Relaxed structures: PdO

In PdO, a fraction x of the Pd atoms was replaced by Ni. Every composition used one cell of 8 atoms with 4 of these sites, and the atoms and the lattice relaxed.

NiPd3O4 (Fmmm), relaxed in PBEsol (VASP):
{"group": "Fmmm", "cell": {"a": 5.823, "b": 6.089, "c": 10.478}, "sites": [["Ni", "4a", 0, 0, 0], ["O", "16n", 0.2372, 0, 0.1218], ["Pd", "4b", 0, 0, 0.5], ["Pd", "8f", 0.25, 0.25, 0.25]]}

NiPdO2 (I4122), relaxed in PBEsol (VASP):
{"group": "I4_122", "cell": {"a": 4.122, "c": 10.282}, "sites": [["Ni", "4b", 0, 0, 0.5], ["O", "8f", 0.2247, 0.75, 0.625], ["Pd", "4a", 0, 0, 0]]}

Ni3PdO4 (Fmmm), relaxed in PBEsol (VASP):
{"group": "Fmmm", "cell": {"a": 5.542, "b": 5.871, "c": 10.094}, "sites": [["Ni", "4a", 0, 0, 0], ["Ni", "8f", 0.25, 0.25, 0.25], ["O", "16m", 0, 0.2377, 0.1279], ["Pd", "4b", 0, 0, 0.5]]}
